Relaxed structures: Y4As3Te

In Y4As3Te, one Te atom in 4 was replaced by P, Se or I. All runs used one cell of 32 atoms, in which the atoms and the lattice relaxed.

Y4As3Te (Pmmm), relaxed in r2SCAN+rVV10:
{"group": "Pmmm", "cell": {"a": 4.146, "b": 5.892, "c": 8.361}, "sites": [["As", "1e", 0, 0.5, 0], ["As", "2s", 0.5, 0, 0.2508], ["Te", "1g", 0, 0.5, 0.5], ["Y", "1a", 0, 0, 0], ["Y", "1c", 0, 0, 0.5], ["Y", "2t", 0.5, 0.5, 0.2288]]}

Y4As3Te (Pmmm), relaxed in HSE06:
{"group": "Pmmm", "cell": {"a": 4.149, "b": 5.896, "c": 8.37}, "sites": [["As", "1e", 0, 0.5, 0], ["As", "2s", 0.5, 0, 0.251], ["Te", "1g", 0, 0.5, 0.5], ["Y", "1a", 0, 0, 0], ["Y", "1c", 0, 0, 0.5], ["Y", "2t", 0.5, 0.5, 0.2287]]}

Y4As3Te (Pmmm), relaxed in HSE12s:
{"group": "Pmmm", "cell": {"a": 4.151, "b": 5.899, "c": 8.372}, "sites": [["As", "1e", 0, 0.5, 0], ["As", "2s", 0.5, 0, 0.251], ["Te", "1g", 0, 0.5, 0.5], ["Y", "1a", 0, 0, 0], ["Y", "1c", 0, 0, 0.5], ["Y", "2t", 0.5, 0.5, 0.2287]]}

P substituting for Te in Y4As3Te (Pmmm), 1 in 4, relaxed in r2SCAN:
{"group": "Fmmm", "cell": {"a": 11.762, "b": 16.608, "c": 16.645}, "sites": [["As", "8c", 0, 0.25, 0.25], ["As", "8i", 0, 0, 0.2509], ["As", "32p", 0.25, 0.125, 0.1247], ["P", "4b", 0, 0, 0.5], ["Te", "4a", 0, 0, 0], ["Te", "8h", 0, 0.2488, 0], ["Y", "8d", 0.25, 0, 0.25], ["Y", "8e", 0.25, 0.25, 0], ["Y", "8f", 0.25, 0.25, 0.25], ["Y", "8g", 0.2369, 0, 0.5], ["Y", "16m", 0, 0.1191, 0.3722], ["Y", "16m", 0, 0.1248, 0.1361]]}

P substituting for Te in Y4As3Te (Pmmm), 1 in 4, relaxed in PBEsol:
{"group": "Fmmm", "cell": {"a": 11.612, "b": 16.399, "c": 16.432}, "sites": [["As", "8c", 0, 0.25, 0.25], ["As", "8i", 0, 0, 0.251], ["As", "32p", 0.2499, 0.125, 0.1247], ["P", "4b", 0, 0, 0.5], ["Te", "4a", 0, 0, 0], ["Te", "8h", 0, 0.2486, 0], ["Y", "8d", 0.25, 0, 0.25], ["Y", "8e", 0.25, 0.25, 0], ["Y", "8f", 0.25, 0.25, 0.25], ["Y", "8g", 0.2374, 0, 0.5], ["Y", "16m", 0, 0.1194, 0.3727], ["Y", "16m", 0, 0.1247, 0.1356]]}

P substituting for Te in Y4As3Te (Pmmm), 1 in 4, relaxed in HSE06:
{"group": "Fmmm", "cell": {"a": 11.729, "b": 16.565, "c": 16.6}, "sites": [["As", "8c", 0, 0.25, 0.25], ["As", "8i", 0, 0, 0.2509], ["As", "32p", 0.2499, 0.125, 0.1246], ["P", "4b", 0, 0, 0.5], ["Te", "4a", 0, 0, 0], ["Te", "8h", 0, 0.2487, 0], ["Y", "8d", 0.25, 0, 0.25], ["Y", "8e", 0.25, 0.25, 0], ["Y", "8f", 0.25, 0.25, 0.25], ["Y", "8g", 0.2369, 0, 0.5], ["Y", "16m", 0, 0.1191, 0.3724], ["Y", "16m", 0, 0.1248, 0.136]]}

P substituting for Te in Y4As3Te (Pmmm), 1 in 4, relaxed in HSE12s:
{"group": "Fmmm", "cell": {"a": 11.733, "b": 16.572, "c": 16.606}, "sites": [["As", "8c", 0, 0.25, 0.25], ["As", "8i", 0, 0, 0.2509], ["As", "32p", 0.2499, 0.125, 0.1246], ["P", "4b", 0, 0, 0.5], ["Te", "4a", 0, 0, 0], ["Te", "8h", 0, 0.2487, 0], ["Y", "8d", 0.25, 0, 0.25], ["Y", "8e", 0.25, 0.25, 0], ["Y", "8f", 0.25, 0.25, 0.25], ["Y", "8g", 0.2369, 0, 0.5], ["Y", "16m", 0, 0.1191, 0.3724], ["Y", "16m", 0, 0.1248, 0.1359]]}

Se substituting for Te in Y4As3Te (Pmmm), 1 in 4, relaxed in r2SCAN:
{"group": "Fmmm", "cell": {"a": 11.765, "b": 16.598, "c": 16.703}, "sites": [["As", "8c", 0, 0.25, 0.25], ["As", "8i", 0, 0, 0.2506], ["As", "32p", 0.2495, 0.1248, 0.3756], ["Se", "4b", 0, 0, 0.5], ["Te", "4a", 0, 0, 0], ["Te", "8h", 0, 0.2496, 0], ["Y", "8d", 0.25, 0, 0.25], ["Y", "8e", 0.25, 0.25, 0], ["Y", "8f", 0.25, 0.25, 0.25], ["Y", "8g", 0.2429, 0, 0.5], ["Y", "16m", 0, 0.1227, 0.3673], ["Y", "16m", 0, 0.1248, 0.136]]}

Se substituting for Te in Y4As3Te (Pmmm), 1 in 4, relaxed in PBEsol:
{"group": "Fmmm", "cell": {"a": 11.616, "b": 16.39, "c": 16.489}, "sites": [["As", "8c", 0, 0.25, 0.25], ["As", "8i", 0, 0, 0.2507], ["As", "32p", 0.2496, 0.1248, 0.3756], ["Se", "4b", 0, 0, 0.5], ["Te", "4a", 0, 0, 0], ["Te", "8h", 0, 0.2494, 0], ["Y", "8d", 0.25, 0, 0.25], ["Y", "8e", 0.25, 0.25, 0], ["Y", "8f", 0.25, 0.25, 0.25], ["Y", "8g", 0.2429, 0, 0.5], ["Y", "16m", 0, 0.1226, 0.3682], ["Y", "16m", 0, 0.1247, 0.1355]]}

Se substituting for Te in Y4As3Te (Pmmm), 1 in 4, relaxed in HSE06:
{"group": "Fmmm", "cell": {"a": 11.731, "b": 16.554, "c": 16.659}, "sites": [["As", "8c", 0, 0.25, 0.25], ["As", "8i", 0, 0, 0.2507], ["As", "32p", 0.2495, 0.1248, 0.3757], ["Se", "4b", 0, 0, 0.5], ["Te", "4a", 0, 0, 0], ["Te", "8h", 0, 0.2495, 0], ["Y", "8d", 0.25, 0, 0.25], ["Y", "8e", 0.25, 0.25, 0], ["Y", "8f", 0.25, 0.25, 0.25], ["Y", "8g", 0.2429, 0, 0.5], ["Y", "16m", 0, 0.1227, 0.3675], ["Y", "16m", 0, 0.1247, 0.1358]]}

Se substituting for Te in Y4As3Te (Pmmm), 1 in 4, relaxed in HSE12s:
{"group": "Fmmm", "cell": {"a": 11.735, "b": 16.561, "c": 16.662}, "sites": [["As", "8c", 0, 0.25, 0.25], ["As", "8i", 0, 0, 0.2507], ["As", "32p", 0.2495, 0.1248, 0.3757], ["Se", "4b", 0, 0, 0.5], ["Te", "4a", 0, 0, 0], ["Te", "8h", 0, 0.2496, 0], ["Y", "8d", 0.25, 0, 0.25], ["Y", "8e", 0.25, 0.25, 0], ["Y", "8f", 0.25, 0.25, 0.25], ["Y", "8g", 0.2429, 0, 0.5], ["Y", "16m", 0, 0.1227, 0.3675], ["Y", "16m", 0, 0.1248, 0.1358]]}

I substituting for Te in Y4As3Te (Pmmm), 1 in 4, relaxed in r2SCAN:
{"group": "Fmmm", "cell": {"a": 11.83, "b": 16.632, "c": 16.816}, "sites": [["As", "8c", 0, 0.25, 0.25], ["As", "8i", 0, 0, 0.2501], ["As", "32p", 0.249, 0.1246, 0.3759], ["I", "4b", 0, 0, 0.5], ["Te", "4a", 0, 0, 0], ["Te", "8h", 0, 0.248, 0.5], ["Y", "8d", 0.25, 0, 0.25], ["Y", "8e", 0.25, 0.25, 0], ["Y", "8f", 0.25, 0.25, 0.25], ["Y", "8g", 0.2451, 0, 0], ["Y", "16m", 0, 0.125, 0.1353], ["Y", "16m", 0, 0.1275, 0.3604]]}

I substituting for Te in Y4As3Te (Pmmm), 1 in 4, relaxed in PBEsol:
{"group": "Fmmm", "cell": {"a": 11.674, "b": 16.42, "c": 16.603}, "sites": [["As", "8c", 0, 0.25, 0.25], ["As", "8i", 0, 0, 0.2499], ["As", "32p", 0.2491, 0.1247, 0.3758], ["I", "4b", 0, 0, 0.5], ["Te", "4a", 0, 0, 0], ["Te", "8h", 0, 0.248, 0.5], ["Y", "8d", 0.25, 0, 0.25], ["Y", "8e", 0.25, 0.25, 0], ["Y", "8f", 0.25, 0.25, 0.25], ["Y", "8g", 0.2458, 0, 0], ["Y", "16m", 0, 0.1251, 0.1347], ["Y", "16m", 0, 0.1272, 0.3612]]}

I substituting for Te in Y4As3Te (Pmmm), 1 in 4, relaxed in r2SCAN+rVV10:
{"group": "Fmmm", "cell": {"a": 11.785, "b": 16.571, "c": 16.75}, "sites": [["As", "8c", 0, 0.25, 0.25], ["As", "8i", 0, 0, 0.2501], ["As", "32p", 0.249, 0.1246, 0.3759], ["I", "4b", 0, 0, 0.5], ["Te", "4a", 0, 0, 0], ["Te", "8h", 0, 0.248, 0.5], ["Y", "8d", 0.25, 0, 0.25], ["Y", "8e", 0.25, 0.25, 0], ["Y", "8f", 0.25, 0.25, 0.25], ["Y", "8g", 0.2453, 0, 0], ["Y", "16m", 0, 0.125, 0.1351], ["Y", "16m", 0, 0.1274, 0.3607]]}

I substituting for Te in Y4As3Te (Pmmm), 1 in 4, relaxed in HSE06:
{"group": "Fmmm", "cell": {"a": 11.793, "b": 16.586, "c": 16.768}, "sites": [["As", "8c", 0, 0.25, 0.25], ["As", "8i", 0, 0, 0.25], ["As", "32p", 0.2489, 0.1246, 0.376], ["I", "4b", 0, 0, 0.5], ["Te", "4a", 0, 0, 0], ["Te", "8h", 0, 0.2478, 0.5], ["Y", "8d", 0.25, 0, 0.25], ["Y", "8e", 0.25, 0.25, 0], ["Y", "8f", 0.25, 0.25, 0.25], ["Y", "8g", 0.2452, 0, 0], ["Y", "16m", 0, 0.125, 0.135], ["Y", "16m", 0, 0.1275, 0.3604]]}

I substituting for Te in Y4As3Te (Pmmm), 1 in 4, relaxed in HSE12s:
{"group": "Fmmm", "cell": {"a": 11.797, "b": 16.595, "c": 16.77}, "sites": [["As", "8c", 0, 0.25, 0.25], ["As", "8i", 0, 0, 0.2501], ["As", "32p", 0.2489, 0.1246, 0.376], ["I", "4b", 0, 0, 0.5], ["Te", "4a", 0, 0, 0], ["Te", "8h", 0, 0.2479, 0.5], ["Y", "8d", 0.25, 0, 0.25], ["Y", "8e", 0.25, 0.25, 0], ["Y", "8f", 0.25, 0.25, 0.25], ["Y", "8g", 0.2452, 0, 0], ["Y", "16m", 0, 0.125, 0.1351], ["Y", "16m", 0, 0.1275, 0.3606]]}
